Relaxed structures: Sn

The outermost plane of Sn on both faces of a (001) film of Sn was replaced by Si, As or Bi. The film has 11 atoms in its cell. They relaxed, at the in-plane lattice that an earlier step gave it.

A (001) film of Sn, about 9 Å thick, relaxed in PBEsol (VASP):
11
Lattice="5.8155 0 0 0 5.8155 0 0 0 20.9087" pbc="T T F"
Sn 2.908 2.908 6.821
Sn 0 2.908 7.414
Sn 0 0 8.174
Sn 2.908 0 8.829
Sn 2.908 2.908 9.764
Sn 0 2.908 10.454
Sn 0 0 11.145
Sn 2.908 0 12.08
Sn 2.908 2.908 12.735
Sn 0 2.908 13.494
Sn 0 0 14.088

A (001) film of Sn, about 9 Å thick, with Si for the outermost Sn, relaxed in PBEsol (VASP):
11
Lattice="5.8155 0 0 0 5.8155 0 0 0 20.2573" pbc="T T F"
Sn 0 0 6.407
Sn 0 2.908 7.262
Sn 2.908 0 7.778
Si 2.908 2.908 8.244
Sn 0 0 9.329
Sn 0 2.908 10.129
Sn 2.908 2.908 10.928
Si 0 0 12.013
Sn 2.908 0 12.479
Sn 0 2.908 12.996
Sn 2.908 2.908 13.85

A (001) film of Sn, about 9 Å thick, with As for the outermost Sn, relaxed in PBEsol (VASP):
11
Lattice="5.8155 0 0 0 5.8155 0 0 0 20.2573" pbc="T T F"
Sn 0 2.908 7.053
Sn 0 0 7.18
As 2.908 2.908 7.376
Sn 2.908 0 8.315
Sn 2.908 2.908 10.042
Sn 0 2.908 10.129
Sn 0 0 10.216
Sn 2.908 0 11.942
As 0 0 12.881
Sn 2.908 2.908 13.077
Sn 0 2.908 13.204

A (001) film of Sn, about 9 Å thick, with Bi for the outermost Sn, relaxed in PBEsol (VASP):
11
Lattice="5.8155 0 0 0 5.8155 0 0 0 20.2573" pbc="T T F"
Bi 2.908 2.908 6.181
Sn 0 2.908 7.098
Sn 2.908 0 7.585
Sn 0 0 8.024
Sn 2.908 2.908 9.223
Sn 0 2.908 10.129
Sn 0 0 11.034
Sn 2.908 2.908 12.234
Sn 2.908 0 12.672
Sn 0 2.908 13.159
Bi 0 0 14.076
